Computed properties of InVAs2I2 (Cm)

InVAs2I2 was built from AlVAs2I2 (Cm; itself made from MoSe2 by substitution) by replacing Al by In.

How was it computed?
VASP relaxed the cell in PBE+D3(BJ), with PBE PAW potentials (V_sv, As, In_d, I), a 500 eV cutoff, Gaussian smearing of 0.1 eV. That geometry also served for SCAN (VASP) and LDA (Quantum ESPRESSO).

Computing times, on virtual CPUs of a shared server
Method | k-points | One run
PBE+D3(BJ) (VASP) | 10×7×10 | 2.7 min on 12 CPUs
SCAN (VASP) | 10×7×10 | 7.6 min on 16 CPUs
One run is the wall time to compute the 6-atom cell from scratch, at fixed geometry with those k-points, plus any analysis of its bands, orbitals and charges, which differs between methods.

A machine-learned potential finds that this structure, once disturbed, distorts and gains at least 6 meV per atom. The density of states is a broadened average over interpolated bands, and can be 20% or more from the value at the Fermi level itself. The orbitals' densities at the program's own Fermi level add up to more than the PBE+D3(BJ) density of states. Two such values in three are over 10% too low, and some by half. The formation energy's elemental references include the I2 molecule. The spins were started parallel, and another order may lie lower.

What does the calculation predict?
Property | PBE+D3(BJ) | SCAN | LDA
Formation energy (eV/atom) | −0.236 | n/a | n/a
Spin moment per atom (μB) | 0.15 | 0.17 | 0.12
Volume per atom (Å³) | 27.60 | n/a | n/a
Density of states at E_F (states/eV per atom) | 0.31 | 0.18 | 0.45

It has no band gap in PBE+D3(BJ), and the states at the Fermi level are mainly V d.

Where are the atoms?
The crystal is monoclinic (Cm). Its primitive cell in extended XYZ format, in Å:
6
Lattice="3.7932 0 0 0 2.163 5.7727 -1.8966 -7.5297 0.0863" pbc="T T T"
In 1.897 -6.773 1.468
V 1.897 1.821 5.189
As 0 0.306 4.736
As 1.897 -5.144 3.54
I 1.897 -1.655 1.949
I 0 -2.867 5.507